Crystal record: Hf2NiAsP (P63/mmc)

The starting structure is a calculated one, made by putting other elements into a structure from the Materials Project or the Crystallography Open Database and relaxing it with the learned potential PET-OMat.

r2SCAN: meta-GGA DFT (our DFT code), gave the structure
PBEsol: plane-wave DFT (our DFT code), relaxed for itself
MACE-MPA-0: machine-learned potential, relaxed for itself

Computing times, on virtual CPUs of a shared AMD EPYC server
Method | k-points | One run
r2SCAN (our DFT code) | 10×10×3 | 56 s on 1 CPU
r2SCAN (VASP) | 10×10×3 | not given
PBEsol (our DFT code) | 10×10×3 | 39 s on 1 CPU
r2SCAN+rVV10 (our DFT code) | 10×10×3 | 52 s on 2 CPUs
HSE06 (our DFT code) | 10×10×3 | 1.9 min on 12 CPUs
HISS (our DFT code) | 10×10×3 | 66 s on 12 CPUs
MACE-MPA-0 | n/a | under 1 s on 1 CPU
PBEsol+DMFT (w2dynamics) | 10×10×2 | not given
One run is the wall time to compute the 10-atom cell from scratch, at fixed geometry with those k-points, plus any analysis of its bands, orbitals and charges, which differs between methods. DMFT's k-points and times are for primitive cells, which can have fewer atoms, and one run covers its bands and all the iterations of its loop.

The properties listed below are for a state with no moment on Ni. The formation energy's elemental references include orthorhombic P. The density of states is a broadened average over interpolated bands, and can be 20% or more from the value at the Fermi level itself.

data_Hf2NiAsP
_symmetry_space_group_name_H-M 'P63/mmc'
_symmetry_Int_Tables_number 194
_cell_length_a 3.766
_cell_length_b 3.766
_cell_length_c 13.22
_cell_angle_alpha 90
_cell_angle_beta 90
_cell_angle_gamma 120
loop_
_atom_site_label
_atom_site_fract_x
_atom_site_fract_y
_atom_site_fract_z
P1 0.3333 0.6667 0.25
Ni1 0 0 0.25
As1 0 0 0
Hf1 0.6667 0.3333 0.117

Formation energy (eV/atom): r2SCAN gives −1.152, PBEsol gives −1.130, MACE-MPA-0 gives −1.043
Volume per atom (Å³): r2SCAN gives 16.24, PBEsol gives 15.93, MACE-MPA-0 gives 16.52
Bulk modulus (GPa): PBEsol gives 169, MACE-MPA-0 gives 156
Density of states at E_F (states/eV per atom): r2SCAN gives 0.20, PBEsol gives 0.20
Shear modulus (GPa): PBEsol gives 85, MACE-MPA-0 gives 69
Debye temperature from elasticity (K): PBEsol gives 370, MACE-MPA-0 gives 336
Highest phonon at Γ (cm⁻¹): PBEsol gives 430, MACE-MPA-0 gives 427

It has no band gap in r2SCAN, and the states at the Fermi level are mainly Hf d. It has none in HSE06 or HISS either. Dynamical mean-field theory (PBEsol+DMFT in w2dynamics; U = 8.5 eV and J = 0.93 eV on Ni d; a static U of 2 eV on As p and 2 eV on P p) describes the paramagnet at 600 K. Such results depend on U and J, and some true Mott insulators stay metals. The paramagnet is a Fermi liquid. It has a mass enhancement of 1.0 and no large unscreened d moment.

At 0 K, PBEsol finds no imaginary vibration at the zone centre.